Relaxed structures: NpS

Biaxial strain was applied to NpS in the (001) plane. Positive strain is tensile. The atoms and the rest of the lattice relaxed, so that the only stress is the imposed one.

NpS (Fm-3m), spin-polarized, relaxed in PBEsol (VASP):
{"group": "Fm-3m", "cell": {"a": 5.395}, "sites": [["Np", "4a", 0, 0, 0], ["S", "4b", 0, 0, 0.5]]}

NpS (Fm-3m), spin-polarized, relaxed in HSE12s (our DFT code) (doubtful: the cells may be in different spin or electronic states, so their differences needn't come from the stated change):
{"group": "Fm-3m", "cell": {"a": 5.512}, "sites": [["Np", "4a", 0, 0, 0], ["S", "4b", 0, 0, 0.5]]}

NpS (Fm-3m), +0.8% biaxial strain in the (001) plane, spin-polarized, relaxed in PBEsol (VASP):
{"group": "I4/mmm", "cell": {"a": 3.846, "c": 5.394}, "sites": [["Np", "2a", 0, 0, 0], ["S", "2b", 0, 0, 0.5]]}

NpS (Fm-3m), +0.8% biaxial strain in the (001) plane, spin-polarized, relaxed in r2SCAN (our DFT code):
{"group": "I4/mmm", "cell": {"a": 3.995, "c": 5.605}, "sites": [["Np", "2a", 0, 0, 0], ["S", "2b", 0, 0, 0.5]]}

NpS (Fm-3m), +0.8% biaxial strain in the (001) plane, spin-polarized, relaxed in HSE06 (our DFT code) (doubtful: the cells may be in different spin or electronic states, so their differences needn't come from the stated change):
{"group": "I4/mmm", "cell": {"a": 3.952, "c": 5.672}, "sites": [["Np", "2a", 0, 0, 0], ["S", "2b", 0, 0, 0.5]]}

NpS (Fm-3m), +0.8% biaxial strain in the (001) plane, spin-polarized, relaxed in HSE12s (our DFT code) (doubtful: the cells may be in different spin or electronic states, so their differences needn't come from the stated change):
{"group": "I4/mmm", "cell": {"a": 3.929, "c": 5.651}, "sites": [["Np", "2a", 0, 0, 0], ["S", "2b", 0, 0, 0.5]]}

NpS (Fm-3m), +1.6% biaxial strain in the (001) plane, spin-polarized, relaxed in PBEsol (VASP):
{"group": "I4/mmm", "cell": {"a": 3.876, "c": 5.393}, "sites": [["Np", "2a", 0, 0, 0], ["S", "2b", 0, 0, 0.5]]}

NpS (Fm-3m), +2.4% biaxial strain in the (001) plane, spin-polarized, relaxed in PBEsol (VASP):
{"group": "I4/mmm", "cell": {"a": 3.907, "c": 5.391}, "sites": [["Np", "2a", 0, 0, 0], ["S", "2b", 0, 0, 0.5]]}

NpS (Fm-3m), +2.4% biaxial strain in the (001) plane, spin-polarized, relaxed in LDA (our DFT code):
{"group": "I4/mmm", "cell": {"a": 3.885, "c": 5.359}, "sites": [["Np", "2a", 0, 0, 0], ["S", "2b", 0, 0, 0.5]]}

NpS (Fm-3m), +2.4% biaxial strain in the (001) plane, other dimensions held, spin-polarized, relaxed in PBEsol (VASP):
{"group": "I4/mmm", "cell": {"a": 3.907, "c": 5.395}, "sites": [["Np", "2a", 0, 0, 0], ["S", "2b", 0, 0, 0.5]]}

NpS (Fm-3m), +2.4% biaxial strain in the (001) plane, other dimensions held, spin-polarized, relaxed in HSE06 (our DFT code) (doubtful: the cells may be in different spin or electronic states, so their differences needn't come from the stated change):
{"group": "I4/mmm", "cell": {"a": 4.015, "c": 5.545}, "sites": [["Np", "2a", 0, 0, 0], ["S", "2b", 0, 0, 0.5]]}

NpS (Fm-3m), +2.4% biaxial strain in the (001) plane, other dimensions held, spin-polarized, relaxed in HSE12s (our DFT code) (doubtful: the cells may be in different spin or electronic states, so their differences needn't come from the stated change):
{"group": "I4/mmm", "cell": {"a": 3.991, "c": 5.512}, "sites": [["Np", "2a", 0, 0, 0], ["S", "2b", 0, 0, 0.5]]}
